Relaxed structures: LaRu2Ge2

Biaxial strain was applied to LaRu2Ge2 in the (110) plane. Positive strain is tensile. Indices refer to the conventional cell of the ordered crystal (I4/mmm). The atoms and the rest of the lattice relaxed, so that the only stress is the imposed one.

LaRu2Ge2 (I4/mmm), -2% biaxial strain in the (110) plane, relaxed in PBEsol:
{"group": "Fmmm", "cell": {"a": 5.918, "b": 6.118, "c": 9.851}, "sites": [["Ge", "8i", 0, 0, 0.3668], ["La", "4a", 0, 0, 0], ["Ru", "8f", 0.25, 0.25, 0.25]]}

LaRu2Ge2 (I4/mmm), -1% biaxial strain in the (110) plane, relaxed in PBEsol:
{"group": "Fmmm", "cell": {"a": 5.978, "b": 6.077, "c": 9.952}, "sites": [["Ge", "8i", 0, 0, 0.3661], ["La", "4a", 0, 0, 0], ["Ru", "8f", 0.25, 0.25, 0.25]]}

LaRu2Ge2 (I4/mmm), +1% biaxial strain in the (110) plane, relaxed in PBEsol:
{"group": "Fmmm", "cell": {"a": 6.002, "b": 6.099, "c": 10.153}, "sites": [["Ge", "8i", 0, 0, 0.3645], ["La", "4a", 0, 0, 0], ["Ru", "8f", 0.25, 0.25, 0.25]]}

LaRu2Ge2 (I4/mmm), +2% biaxial strain in the (110) plane, relaxed in PBEsol:
{"group": "Fmmm", "cell": {"a": 5.968, "b": 6.159, "c": 10.254}, "sites": [["Ge", "8i", 0, 0, 0.3636], ["La", "4a", 0, 0, 0], ["Ru", "8f", 0.25, 0.25, 0.25]]}

LaRu2Ge2 (I4/mmm), +2% biaxial strain in the (110) plane, other dimensions held, relaxed in PBEsol:
{"group": "Fmmm", "cell": {"a": 6.038, "b": 6.159, "c": 10.254}, "sites": [["Ge", "8i", 0, 0, 0.3625], ["La", "4a", 0, 0, 0], ["Ru", "8f", 0.25, 0.25, 0.25]]}
